Relaxed structures: TiMoSeTe3

In TiMoSeTe3, one Mo atom in 4 was replaced by Nb or Sb. All runs used one cell of 24 atoms, in which the atoms and the lattice relaxed.

TiMoSeTe3 (P3m1), relaxed in rev-vdW-DF2 (VASP):
{"group": "P3m1", "cell": {"a": 3.577, "c": 13.522}, "sites": [["Mo", "1c", "2/3", "1/3", 0.2455], ["Se", "1c", "2/3", "1/3", 0.8748], ["Te", "1b", "1/3", "2/3", 0.1124], ["Te", "1b", "1/3", "2/3", 0.3784], ["Te", "1c", "2/3", "1/3", 0.6244], ["Ti", "1b", "1/3", "2/3", 0.7646]]}

Nb substituting for Mo in TiMoSeTe3 (P3m1), 1 in 4, relaxed in rev-vdW-DF2 (VASP):
{"group": "P3m1", "cell": {"a": 7.2, "c": 13.37}, "sites": [["Mo", "3d", 0.5019, 0.0038, 0.7533], ["Nb", "1a", 0, 0, 0.754], ["Se", "1a", 0, 0, 0.1257], ["Se", "3d", 0, 0.5, 0.1253], ["Te", "1a", 0, 0, 0.3772], ["Te", "1b", "1/3", "2/3", 0.622], ["Te", "1b", "1/3", "2/3", 0.8858], ["Te", "3d", 0.0004, 0.5002, 0.3768], ["Te", "3d", 0.3367, 0.1683, 0.6182], ["Te", "3d", 0.3382, 0.1691, 0.89], ["Ti", "1b", "1/3", "2/3", 0.2351], ["Ti", "3d", 0.333, 0.1665, 0.2365]]}

Sb substituting for Mo in TiMoSeTe3 (P3m1), 1 in 4, relaxed in rev-vdW-DF2 (VASP):
24
Lattice="7.1672 -0.1716 0.0126 -3.7322 6.3503 0.0077 0.0251 0.0322 13.9672" pbc="T T T"
Se 7.128 -0.163 1.818
Se 3.54 -0.048 1.778
Se 5.274 3.032 1.837
Se 1.67 3.118 1.835
Ti 5.361 0.939 3.298
Ti 1.78 1.025 3.289
Ti 3.501 4.125 3.347
Ti -0.087 4.239 3.283
Te 3.573 -0.054 5.199
Te 7.155 -0.141 5.204
Te 1.675 3.122 5.179
Te -1.85 3.194 5.175
Te 3.552 3.688 8.224
Te 1.756 1.258 8.632
Te 5.248 1.051 8.838
Te -0.021 4.262 8.969
Mo 3.358 0.177 10.578
Mo 4.973 3.14 10.587
Mo 2.173 3.205 10.581
Sb 3.624 5.697 10.582
Te -0.027 4.256 12.195
Te 5.241 1.043 12.321
Te 1.741 1.253 12.517
Te 3.541 3.675 12.94
